Monoclinic NbWV2O8 from first principles

The starting structure is that of NbO2 (P4_2/mnm), with 1/2 of the Nb replaced by V and 1/4 of the Nb replaced by W in one ordered arrangement.

Method
We optimised the atoms and lattice with plane-wave PBE in VASP, keeping the symmetry. For comparison we relaxed it with the machine-learned potential MACE-MPA-0.

Computing times, on virtual CPUs of a shared server
Method | k-points | One run
PBE (VASP) | 7×11×4 | 2.9 min on 12 CPUs
MACE-MPA-0 | n/a | under 1 s on 1 CPU
One run is the wall time to compute the 12-atom cell from scratch, at fixed geometry with those k-points, plus any analysis of its bands, orbitals and charges, which differs between methods.

The density of states is a broadened average over interpolated bands, and can be 20% or more from the value at the Fermi level itself. PBE often misses the gap of magnetic compounds like this one. The spins were started parallel, and another order may lie lower. The k-mesh alone can make changes of about 3% in the density of states, so its trend here is hardly resolved.

Structure
The crystal is monoclinic (P2/m). Its primitive cell in POSCAR format:
NbWV2O8
1.0
4.7477 0 -0.0008
0 2.9347 0
-0.2154 0 9.4913
O V Nb W
8 2 1 1
Direct
0.7109 0 0.3534
0.8004 0.5 0.1026
0.306 0 0.1508
0.2092 0.5 0.3979
0.694 0 0.8492
0.7908 0.5 0.6021
0.2891 0 0.6466
0.1996 0.5 0.8974
0.4993 0.5 0.2496
0.5007 0.5 0.7504
0 0 0
0 0 0.5

Properties
Property | PBE | MACE-MPA-0
Formation energy (eV/atom) | −2.328 | n/a
Spin moment per atom (μB) | 0.34 | n/a
Volume per atom (Å³) | 11.02 | 11.61
Bulk modulus (GPa) | n/a | 175
Density of states within 0.4 eV of E_F (states/eV per atom) | 0.50 | n/a

It has no band gap in PBE, and the states at the Fermi level are mainly V d.

Stability
At 0 K, MACE-MPA-0 finds it unstable, with imaginary vibration at the zone centre (down to 154i cm⁻¹).